Cubic Zr6ZnAg from first principles

Zr6ZnAg was modelled from Zr6AuAg (Pm-3) by replacing Au by Zn.

The geometry is from r2SCAN (500 eV cutoff) under symmetry constraints. Values from the hybrid HSE06 and PBEsol follow a separate relaxation.

Computing times, on virtual CPUs of a shared Intel Xeon server
Method | k-points | One run
r2SCAN | 7×7×7 | 78 s on 1 CPU
PBEsol | 7×7×7 | 43 s on 1 CPU
r2SCAN+SOC | 7×7×7 | 2.4 min on 1 CPU
HSE06 | 6×6×6 | 63 s on 6 CPUs
One run is the wall time to compute the 8-atom cell from scratch, at fixed geometry with those k-points, plus any analysis of its bands, orbitals and charges, which differs between methods.

The resistivity is only the part that phonons cause in a perfect, ordered crystal, by the Boltzmann equation with harmonic phonons and no thermal expansion. In tests, half of 74 compounds measured 1.1 to 2 times r2SCAN's value, or 1.2 to 2.1 times PBEsol's, in part from their defects. A quarter measured more, carbides often several times as much, and a few about a third less than was computed. With a mean free path under about 3 nm a real metal's resistivity begins to saturate. That is left out, and may be why PBEsol puts titanium's and vanadium's about 25% high. Vanadium's is 60% high in r2SCAN, which makes its coupling too strong. HSE06 tends to make a metal's bands too wide and its moments too large, so a GGA is often nearer to measurement. The density of states is a broadened average over interpolated bands, and can be 20% or more from the value at the Fermi level itself.

Cubic, Pm-3 (No. 200), with a = 5.517 Å
Zr 6f (0, 1/2, 0.251)
Ag 1a (0, 0, 0)
Zn 1b (1/2, 1/2, 1/2)

At 0 K, r2SCAN finds no imaginary vibration in a supercell of 64 atoms.

Property | Method and value
Formation energy (eV/atom) | r2SCAN gives −0.075, HSE06 gives −0.030, PBEsol gives −0.109
Volume per atom (Å³) | r2SCAN gives 20.99, HSE06 gives 21.15, PBEsol gives 20.21
Resistivity from phonons at 300 K (mean over directions), in μΩ cm | r2SCAN gives 72.6, PBEsol gives 64.3
Bulk modulus (GPa) | PBEsol gives 108
Density of states at E_F (states/eV per atom) | r2SCAN gives 1.12, HSE06 gives 0.86, PBEsol gives 1.14
Shear modulus (GPa) | PBEsol gives 50

It has no band gap in r2SCAN, and the states at the Fermi level are mainly Zr d. It has none in HSE06 either.